Relaxed structures: HgAsP

A uniaxial stress strained HgAsP along [010]. Positive strain is tensile. Indices refer to the conventional cell of the ordered crystal (C2). The atoms and the rest of the lattice relaxed, so that the only stress is the imposed one.

HgAsP (C2), -1.2% uniaxial strain along [010], relaxed in PBEsol (VASP):
{"group": "C2", "cell": {"a": 6.974, "b": 5.468, "c": 6.904, "beta": 104.34}, "sites": [["As", "4c", 0.0983, 0.5982, 0.8618], ["Hg", "4c", 0.2305, 0.1283, 0.4993], ["P", "4c", 0.0974, 0.1611, 0.8909]]}

HgAsP (C2), -2.4% uniaxial strain along [010], relaxed in PBEsol (VASP):
{"group": "C2", "cell": {"a": 6.952, "b": 5.402, "c": 6.955, "beta": 104.33}, "sites": [["As", "4c", 0.0966, 0.602, 0.861], ["Hg", "4c", 0.2261, 0.1274, 0.4961], ["P", "4c", 0.0983, 0.1583, 0.8933]]}

HgAsP (C2), -3.6% uniaxial strain along [010], relaxed in PBEsol (VASP):
{"group": "C2", "cell": {"a": 6.842, "b": 5.335, "c": 7.392, "beta": 103.34}, "sites": [["As", "4c", 0.0937, 0.617, 0.8609], ["Hg", "4c", 0.1983, 0.1032, 0.4441], ["P", "4c", 0.1059, 0.1675, 0.9068]]}

HgAsP (C2), -3.6% uniaxial strain along [010], other dimensions held, relaxed in PBEsol (VASP):
{"group": "C2", "cell": {"a": 6.991, "b": 5.335, "c": 6.864, "beta": 104.31}, "sites": [["As", "4c", 0.0956, 0.6059, 0.8591], ["Hg", "4c", 0.2221, 0.1267, 0.4965], ["P", "4c", 0.0986, 0.155, 0.8928]]}
